Relaxed structures: Ta3Zr2CN4

In Ta3Zr2CN4, every Zr atom was replaced by V, Mo, Ru or W. Each began in the structure of Ta3Zr2CN4, and the atoms and the lattice relaxed within its symmetry.

Ta3Zr2CN4 (P3m1), relaxed in LDA (Quantum ESPRESSO):
{"group": "P3m1", "cell": {"a": 2.987, "c": 14.342}, "sites": [["C", "1a", 0, 0, 0.6076], ["N", "1a", 0, 0, 0.2044], ["N", "1a", 0, 0, 0.3925], ["N", "1a", 0, 0, 0.8032], ["N", "1a", 0, 0, 0.9933], ["Ta", "1b", "1/3", "2/3", 0.2993], ["Ta", "1b", "1/3", "2/3", 0.7004], ["Ta", "1b", "1/3", "2/3", 0.8991], ["Zr", "1b", "1/3", "2/3", 0.0992], ["Zr", "1b", "1/3", "2/3", 0.5011]]}

Ta3Zr2CN4 (P3m1), relaxed in BEEF-vdW (VASP):
{"group": "P3m1", "cell": {"a": 3.039, "c": 14.607}, "sites": [["C", "1a", 0, 0, 0.6075], ["N", "1a", 0, 0, 0.2046], ["N", "1a", 0, 0, 0.3927], ["N", "1a", 0, 0, 0.8031], ["N", "1a", 0, 0, 0.9933], ["Ta", "1b", "1/3", "2/3", 0.2995], ["Ta", "1b", "1/3", "2/3", 0.6996], ["Ta", "1b", "1/3", "2/3", 0.8989], ["Zr", "1b", "1/3", "2/3", 0.0992], ["Zr", "1b", "1/3", "2/3", 0.5017]]}

Ta3Zr2CN4 (P3m1), relaxed in HSE12s (our DFT code):
{"group": "P3m1", "cell": {"a": 3.01, "c": 14.405}, "sites": [["C", "1a", 0, 0, 0.6069], ["N", "1a", 0, 0, 0.2042], ["N", "1a", 0, 0, 0.3928], ["N", "1a", 0, 0, 0.8031], ["N", "1a", 0, 0, 0.994], ["Ta", "1b", "1/3", "2/3", 0.2993], ["Ta", "1b", "1/3", "2/3", 0.6997], ["Ta", "1b", "1/3", "2/3", 0.8992], ["Zr", "1b", "1/3", "2/3", 0.0992], ["Zr", "1b", "1/3", "2/3", 0.5015]]}

Ta3Zr2CN4 (P3m1), relaxed in WC (SIESTA):
{"group": "P3m1", "cell": {"a": 3.014, "c": 14.47}, "sites": [["C", "1a", 0, 0, 0.6078], ["N", "1a", 0, 0, 0.2046], ["N", "1a", 0, 0, 0.3925], ["N", "1a", 0, 0, 0.8031], ["N", "1a", 0, 0, 0.9931], ["Ta", "1b", "1/3", "2/3", 0.2994], ["Ta", "1b", "1/3", "2/3", 0.7001], ["Ta", "1b", "1/3", "2/3", 0.8989], ["Zr", "1b", "1/3", "2/3", 0.0991], ["Zr", "1b", "1/3", "2/3", 0.5013]]}

Ta3V2CN4 (P3m1), relaxed in BEEF-vdW (VASP):
{"group": "P3m1", "cell": {"a": 2.909, "c": 14.0}, "sites": [["C", "1a", 0, 0, 0.5906], ["N", "1a", 0, 0, 0.0084], ["N", "1a", 0, 0, 0.196], ["N", "1a", 0, 0, 0.4013], ["N", "1a", 0, 0, 0.8021], ["Ta", "1b", "1/3", "2/3", 0.3003], ["Ta", "1b", "1/3", "2/3", 0.6947], ["Ta", "1b", "1/3", "2/3", 0.905], ["V", "1b", "1/3", "2/3", 0.1024], ["V", "1b", "1/3", "2/3", 0.4991]]}

Ta3Mo2CN4 (P3m1), relaxed in PBEsol (our DFT code):
{"group": "P3m1", "cell": {"a": 2.913, "c": 14.192}, "sites": [["C", "1a", 0, 0, 0.594], ["Mo", "1b", "1/3", "2/3", 0.1014], ["Mo", "1b", "1/3", "2/3", 0.4993], ["N", "1a", 0, 0, 0.0028], ["N", "1a", 0, 0, 0.1993], ["N", "1a", 0, 0, 0.3988], ["N", "1a", 0, 0, 0.8031], ["Ta", "1b", "1/3", "2/3", 0.2996], ["Ta", "1b", "1/3", "2/3", 0.6991], ["Ta", "1b", "1/3", "2/3", 0.9027]]}

Ta3Mo2CN4 (P3m1), relaxed in BEEF-vdW (VASP):
{"group": "P3m1", "cell": {"a": 2.943, "c": 14.363}, "sites": [["C", "1a", 0, 0, 0.5942], ["Mo", "1b", "1/3", "2/3", 0.1013], ["Mo", "1b", "1/3", "2/3", 0.4999], ["N", "1a", 0, 0, 0.0024], ["N", "1a", 0, 0, 0.1997], ["N", "1a", 0, 0, 0.3985], ["N", "1a", 0, 0, 0.8031], ["Ta", "1b", "1/3", "2/3", 0.2998], ["Ta", "1b", "1/3", "2/3", 0.6987], ["Ta", "1b", "1/3", "2/3", 0.9024]]}

Ta3Mo2CN4 (P3m1), relaxed in r2SCAN+SOC (our DFT code):
{"group": "P3m1", "cell": {"a": 2.926, "c": 14.264}, "sites": [["C", "1a", 0, 0, 0.5941], ["Mo", "1b", "1/3", "2/3", 0.1013], ["Mo", "1b", "1/3", "2/3", 0.4997], ["N", "1a", 0, 0, 0.0026], ["N", "1a", 0, 0, 0.1995], ["N", "1a", 0, 0, 0.3983], ["N", "1a", 0, 0, 0.8033], ["Ta", "1b", "1/3", "2/3", 0.2997], ["Ta", "1b", "1/3", "2/3", 0.699], ["Ta", "1b", "1/3", "2/3", 0.9025]]}

Ta3Mo2CN4 (P3m1), relaxed in HSE06 (our DFT code):
{"group": "P3m1", "cell": {"a": 2.914, "c": 14.192}, "sites": [["C", "1a", 0, 0, 0.5933], ["Mo", "1b", "1/3", "2/3", 0.1015], ["Mo", "1b", "1/3", "2/3", 0.4994], ["N", "1a", 0, 0, 0.0034], ["N", "1a", 0, 0, 0.1989], ["N", "1a", 0, 0, 0.3987], ["N", "1a", 0, 0, 0.8035], ["Ta", "1b", "1/3", "2/3", 0.2996], ["Ta", "1b", "1/3", "2/3", 0.6989], ["Ta", "1b", "1/3", "2/3", 0.9028]]}

Ta3Ru2CN4 (P3m1), unstable to distortion according to a learned potential, relaxed in PBEsol (our DFT code):
{"group": "P3m1", "cell": {"a": 2.926, "c": 14.141}, "sites": [["C", "1a", 0, 0, 0.591], ["N", "1a", 0, 0, 0.2072], ["N", "1a", 0, 0, 0.3909], ["N", "1a", 0, 0, 0.8012], ["N", "1a", 0, 0, 0.9934], ["Ru", "1b", "1/3", "2/3", 0.1032], ["Ru", "1b", "1/3", "2/3", 0.5068], ["Ta", "1b", "1/3", "2/3", 0.3013], ["Ta", "1b", "1/3", "2/3", 0.6996], ["Ta", "1b", "1/3", "2/3", 0.9053]]}

Ta3Ru2CN4 (P3m1), unstable to distortion according to a learned potential, relaxed in LDA (Quantum ESPRESSO):
{"group": "P3m1", "cell": {"a": 2.909, "c": 14.029}, "sites": [["C", "1a", 0, 0, 0.5908], ["N", "1a", 0, 0, 0.207], ["N", "1a", 0, 0, 0.3918], ["N", "1a", 0, 0, 0.8012], ["N", "1a", 0, 0, 0.9941], ["Ru", "1b", "1/3", "2/3", 0.1031], ["Ru", "1b", "1/3", "2/3", 0.506], ["Ta", "1b", "1/3", "2/3", 0.3013], ["Ta", "1b", "1/3", "2/3", 0.6994], ["Ta", "1b", "1/3", "2/3", 0.9053]]}

Ta3Ru2CN4 (P3m1), unstable to distortion according to a learned potential, relaxed in BEEF-vdW (VASP):
{"group": "P3m1", "cell": {"a": 2.963, "c": 14.398}, "sites": [["C", "1a", 0, 0, 0.592], ["N", "1a", 0, 0, 0.2089], ["N", "1a", 0, 0, 0.3889], ["N", "1a", 0, 0, 0.8008], ["N", "1a", 0, 0, 0.9904], ["Ru", "1b", "1/3", "2/3", 0.1034], ["Ru", "1b", "1/3", "2/3", 0.5093], ["Ta", "1b", "1/3", "2/3", 0.3016], ["Ta", "1b", "1/3", "2/3", 0.6999], ["Ta", "1b", "1/3", "2/3", 0.9048]]}

Ta3Ru2CN4 (P3m1), unstable to distortion according to a learned potential, relaxed in r2SCAN+SOC (our DFT code):
{"group": "P3m1", "cell": {"a": 2.944, "c": 14.241}, "sites": [["C", "1a", 0, 0, 0.5914], ["N", "1a", 0, 0, 0.2057], ["N", "1a", 0, 0, 0.388], ["N", "1a", 0, 0, 0.8018], ["N", "1a", 0, 0, 0.9928], ["Ru", "1b", "1/3", "2/3", 0.1041], ["Ru", "1b", "1/3", "2/3", 0.5091], ["Ta", "1b", "1/3", "2/3", 0.3008], ["Ta", "1b", "1/3", "2/3", 0.7005], ["Ta", "1b", "1/3", "2/3", 0.9058]]}

Ta3Ru2CN4 (P3m1), unstable to distortion according to a learned potential, relaxed in HSE12s (our DFT code):
{"group": "P3m1", "cell": {"a": 2.946, "c": 14.203}, "sites": [["C", "1a", 0, 0, 0.5922], ["N", "1a", 0, 0, 0.1936], ["N", "1a", 0, 0, 0.3855], ["N", "1a", 0, 0, 0.8021], ["N", "1a", 0, 0, 0.9895], ["Ru", "1b", "1/3", "2/3", 0.115], ["Ru", "1b", "1/3", "2/3", 0.5116], ["Ta", "1b", "1/3", "2/3", 0.3022], ["Ta", "1b", "1/3", "2/3", 0.7015], ["Ta", "1b", "1/3", "2/3", 0.9068]]}

Ta3Ru2CN4 (P3m1), unstable to distortion according to a learned potential, relaxed in HSE06 (our DFT code):
{"group": "P3m1", "cell": {"a": 2.95, "c": 14.24}, "sites": [["C", "1a", 0, 0, 0.5923], ["N", "1a", 0, 0, 0.192], ["N", "1a", 0, 0, 0.3858], ["N", "1a", 0, 0, 0.8023], ["N", "1a", 0, 0, 0.99], ["Ru", "1b", "1/3", "2/3", 0.1149], ["Ru", "1b", "1/3", "2/3", 0.5116], ["Ta", "1b", "1/3", "2/3", 0.3023], ["Ta", "1b", "1/3", "2/3", 0.7018], ["Ta", "1b", "1/3", "2/3", 0.907]]}

Ta3Ru2CN4 (P3m1), unstable to distortion according to a learned potential, relaxed in WC (SIESTA):
{"group": "P3m1", "cell": {"a": 2.936, "c": 14.189}, "sites": [["C", "1a", 0, 0, 0.5917], ["N", "1a", 0, 0, 0.2083], ["N", "1a", 0, 0, 0.3908], ["N", "1a", 0, 0, 0.801], ["N", "1a", 0, 0, 0.9926], ["Ru", "1b", "1/3", "2/3", 0.1029], ["Ru", "1b", "1/3", "2/3", 0.5068], ["Ta", "1b", "1/3", "2/3", 0.3015], ["Ta", "1b", "1/3", "2/3", 0.6995], ["Ta", "1b", "1/3", "2/3", 0.9049]]}

Ta3W2CN4 (P3m1), relaxed in BEEF-vdW (VASP):
{"group": "P3m1", "cell": {"a": 2.941, "c": 14.432}, "sites": [["C", "1a", 0, 0, 0.5943], ["N", "1a", 0, 0, 0.0033], ["N", "1a", 0, 0, 0.1986], ["N", "1a", 0, 0, 0.3997], ["N", "1a", 0, 0, 0.8028], ["Ta", "1b", "1/3", "2/3", 0.2999], ["Ta", "1b", "1/3", "2/3", 0.6987], ["Ta", "1b", "1/3", "2/3", 0.9014], ["W", "1b", "1/3", "2/3", 0.1009], ["W", "1b", "1/3", "2/3", 0.5004]]}

Ta3W2CN4 (P3m1), held on the lattice of Ta3Zr2CN4, relaxed in r2SCAN (our DFT code):
{"group": "P3m1", "cell": {"a": 3.024, "c": 14.506}, "sites": [["C", "1a", 0, 0, 0.5935], ["N", "1a", 0, 0, 0.0044], ["N", "1a", 0, 0, 0.1979], ["N", "1a", 0, 0, 0.3987], ["N", "1a", 0, 0, 0.804], ["Ta", "1b", "1/3", "2/3", 0.2994], ["Ta", "1b", "1/3", "2/3", 0.6987], ["Ta", "1b", "1/3", "2/3", 0.9021], ["W", "1b", "1/3", "2/3", 0.101], ["W", "1b", "1/3", "2/3", 0.5002]]}

Ta3W2CN4 (P3m1), held on the lattice of Ta3Zr2CN4, relaxed in PBEsol (our DFT code):
{"group": "P3m1", "cell": {"a": 3.006, "c": 14.433}, "sites": [["C", "1a", 0, 0, 0.5938], ["N", "1a", 0, 0, 0.004], ["N", "1a", 0, 0, 0.1981], ["N", "1a", 0, 0, 0.399], ["N", "1a", 0, 0, 0.8036], ["Ta", "1b", "1/3", "2/3", 0.2995], ["Ta", "1b", "1/3", "2/3", 0.6989], ["Ta", "1b", "1/3", "2/3", 0.902], ["W", "1b", "1/3", "2/3", 0.1011], ["W", "1b", "1/3", "2/3", 0.5]]}

Ta3W2CN4 (P3m1), held on the lattice of Ta3Zr2CN4, relaxed in BEEF-vdW (VASP):
{"group": "P3m1", "cell": {"a": 3.039, "c": 14.607}, "sites": [["C", "1a", 0, 0, 0.5939], ["N", "1a", 0, 0, 0.0038], ["N", "1a", 0, 0, 0.1984], ["N", "1a", 0, 0, 0.3989], ["N", "1a", 0, 0, 0.8036], ["Ta", "1b", "1/3", "2/3", 0.2998], ["Ta", "1b", "1/3", "2/3", 0.6984], ["Ta", "1b", "1/3", "2/3", 0.9017], ["W", "1b", "1/3", "2/3", 0.101], ["W", "1b", "1/3", "2/3", 0.5007]]}

Ta3W2CN4 (P3m1), held on the lattice of Ta3Zr2CN4, relaxed in r2SCAN+SOC (our DFT code):
{"group": "P3m1", "cell": {"a": 3.023, "c": 14.504}, "sites": [["C", "1a", 0, 0, 0.5936], ["N", "1a", 0, 0, 0.004], ["N", "1a", 0, 0, 0.1982], ["N", "1a", 0, 0, 0.3989], ["N", "1a", 0, 0, 0.8038], ["Ta", "1b", "1/3", "2/3", 0.2996], ["Ta", "1b", "1/3", "2/3", 0.6986], ["Ta", "1b", "1/3", "2/3", 0.9019], ["W", "1b", "1/3", "2/3", 0.101], ["W", "1b", "1/3", "2/3", 0.5003]]}

Ta3W2CN4 (P3m1), held on the lattice of Ta3Zr2CN4, relaxed in HSE06 (our DFT code):
{"group": "P3m1", "cell": {"a": 3.015, "c": 14.434}, "sites": [["C", "1a", 0, 0, 0.5933], ["N", "1a", 0, 0, 0.0048], ["N", "1a", 0, 0, 0.1975], ["N", "1a", 0, 0, 0.3989], ["N", "1a", 0, 0, 0.8041], ["Ta", "1b", "1/3", "2/3", 0.2993], ["Ta", "1b", "1/3", "2/3", 0.6987], ["Ta", "1b", "1/3", "2/3", 0.9022], ["W", "1b", "1/3", "2/3", 0.1011], ["W", "1b", "1/3", "2/3", 0.5]]}
